Relaxed structures: Au2Sn3

Films of Au2Sn3 with (10-11) faces were cut to different thicknesses. Each has the bulk's composition, and bare surfaces. The in-plane lattice was held at the bulk's, and all atoms relaxed.

Au2Sn3 (R-3c), relaxed in r2SCAN:
{"group": "R-3c", "cell": {"a": 7.287, "c": 16.274}, "sites": [["Au", "12c", 0, 0, 0.1577], ["Sn", "18e", 0, 0.3334, 0.25]]}

Au2Sn3 (R-3c), relaxed in PBEsol:
{"group": "R-3c", "cell": {"a": 7.249, "c": 16.124}, "sites": [["Au", "12c", 0, 0, 0.159], ["Sn", "18e", 0, 0.3359, 0.25]]}

The (10-11) surface of Au2Sn3 (R-3c), 5.9 Å film, relaxed in r2SCAN:
10
Lattice="6.8662 -0.0324 0 -2.9715 6.19 0 0 0 17.8828" pbc="T T F"
Sn 2.356 1.241 7.072
Sn 1.882 4.424 7.281
Sn -1.139 3.453 7.698
Au -2.59 5.749 8.027
Au 4.764 0.814 8.418
Au 3.066 2.854 9.465
Au 0.582 4.142 9.856
Sn 2.103 0.248 10.185
Sn 2.977 5.434 10.602
Sn 5.474 2.427 10.811

The (10-11) surface of Au2Sn3 (R-3c), 5.9 Å film, relaxed in PBEsol:
10
Lattice="6.8115 -0.0201 0 -2.937 6.1458 0 0 0 17.8828" pbc="T T F"
Sn 2.325 1.23 7.061
Sn 1.861 4.401 7.272
Sn -1.155 3.409 7.715
Au -2.572 5.72 8.038
Au 4.705 0.797 8.451
Au 3.07 2.862 9.432
Au 0.598 4.105 9.845
Sn 2.118 0.27 10.168
Sn 2.976 5.404 10.611
Sn 5.449 2.429 10.822

The (10-11) surface of Au2Sn3 (R-3c), 8.8 Å film, relaxed in r2SCAN:
15
Lattice="6.8662 -0.0324 0 -2.9715 6.19 0 0 0 20.814" pbc="T T F"
Sn 2.285 4.397 7.275
Sn 2.709 1.513 7.447
Au -2.148 5.734 7.607
Au 5.311 0.951 7.964
Sn -0.573 3.552 8.095
Au 1.773 2.971 9.828
Sn 0.928 0.38 10.292
Sn 1.889 5.708 10.407
Sn 4.353 2.524 10.522
Au -0.534 4.43 10.986
Sn 0.996 2.56 12.719
Au 5.962 0.539 12.85
Au 3.643 2.071 13.207
Sn 4.613 4.619 13.367
Sn 0.535 5.503 13.539

The (10-11) surface of Au2Sn3 (R-3c), 8.8 Å film, relaxed in PBEsol:
15
Lattice="6.8115 -0.0201 0 -2.937 6.1458 0 0 0 20.814" pbc="T T F"
Sn 2.372 4.33 7.309
Sn 2.766 1.448 7.544
Au -2.044 5.644 7.684
Au 5.367 0.91 8.033
Sn -0.479 3.482 8.06
Au 1.759 2.943 9.859
Sn 0.907 0.399 10.344
Sn 1.862 5.64 10.407
Sn 4.347 2.512 10.47
Au -0.531 4.392 10.955
Au 5.834 0.614 12.781
Sn 0.915 2.6 12.754
Au 3.539 2.113 13.13
Sn 4.497 4.641 13.27
Sn 0.46 5.54 13.505
